Magnetic moments of Ti3V3Sn5 (P63/mmc)

The starting structure is that of Ti6Sn5 (P63/mmc), with the Ti on one of its sites replaced by V.

Method
VASP relaxed the atoms and the lattice in PBE, with PBE PAW potentials (Ti_pv, V_pv, Sn_d), a 520 eV cutoff, Gaussian smearing of 0.1 eV and 3×3×5 k-points along the computed cell's own vectors. The spins are collinear and spin–orbit coupling is left out, so no moment has an orbital part. An atom's moment is the part within a sphere round it, so the atoms' moments needn't add up to the cell's. In a test, such moments on V to Ni lay typically 0.2 to 0.4 μB from measured ordered moments. In a test, a search of spin orders like the one below ended with antiparallel spins for three in four known antiferromagnets, and with parallel ones for seven in eight ferromagnets.

Computing times, on virtual CPUs of a shared server
Method | k-points | Work | Runs | Total CPU time
PBE (VASP) | 3×3×5 | 1 cell of 22 atoms, relaxed | 6 | 13 h
A total includes any relaxation, mostly from another method's geometry, and further runs for band edges, spin states, other properties or references, whose cells and meshes can differ.

The PBE formation energy is against the pure elements, each relaxed by the same method, and has no fitted corrections. In a test on known compounds, such values lay typically 0.05 eV per atom from measured enthalpies, and over 0.18 in one case of ten. It doesn't show whether the crystal is stable against other compounds.

Structure
The crystal is hexagonal (P63/mmc). Its 22-atom cell in extended XYZ format, in Å:
22
Lattice="9.1604 0 0 -4.5802 7.9331 0 0 0 5.6854" pbc="T T T"
Ti 4.58 0 2.843
Ti 2.29 3.967 0
Ti -2.29 3.967 0
Ti -2.29 3.967 2.843
Ti 4.58 0 0
Ti 2.29 3.967 2.843
V 4.58 5.422 4.264
V -2.405 6.677 1.421
V 2.405 6.677 1.421
V 2.175 1.256 4.264
V 6.986 1.256 4.264
V 0 2.511 1.421
Sn 0 3.182 4.264
Sn 6.404 1.591 1.421
Sn 2.756 1.591 1.421
Sn 1.824 6.342 4.264
Sn -1.824 6.342 4.264
Sn 4.58 4.751 1.421
Sn 4.58 2.644 4.264
Sn 0 5.289 1.421
Sn 0 0 2.843
Sn 0 0 0

Spin moments in μB, in the same order of atoms:
PBE: 0.00 0.00 0.00 0.00 0.00 0.00 1.36 −1.36 −1.36 1.36 1.36 −1.36 0.02 −0.02 −0.02 0.02 0.02 −0.02 −0.02 0.02 0.00 0.00

Results
Property | Method and value
Net spin moment of the 22-atom cell | PBE gives 0.00 μB
Formation energy | PBE gives −0.124 eV/atom
Volume | PBE gives 18.78 Å³ per atom

In PBE the state given has antiparallel spins that cancel, and no gap or one of under 0.1 eV. Its spins started with sizes of 2.5 μB on V. The crystal was first relaxed from a start with parallel spins, and two other patterns of signs were then tried at that geometry. The lower lay 14 meV per atom of V below the first state, so it was relaxed in its turn and is the one given. The first had parallel spins, with a net moment of 1.45 μB for this cell. An order that wasn't tried may lie lower. The relaxation kept the symmetry of the atoms and their starting spins. Any distortions of under 0.02 Å were then averaged out.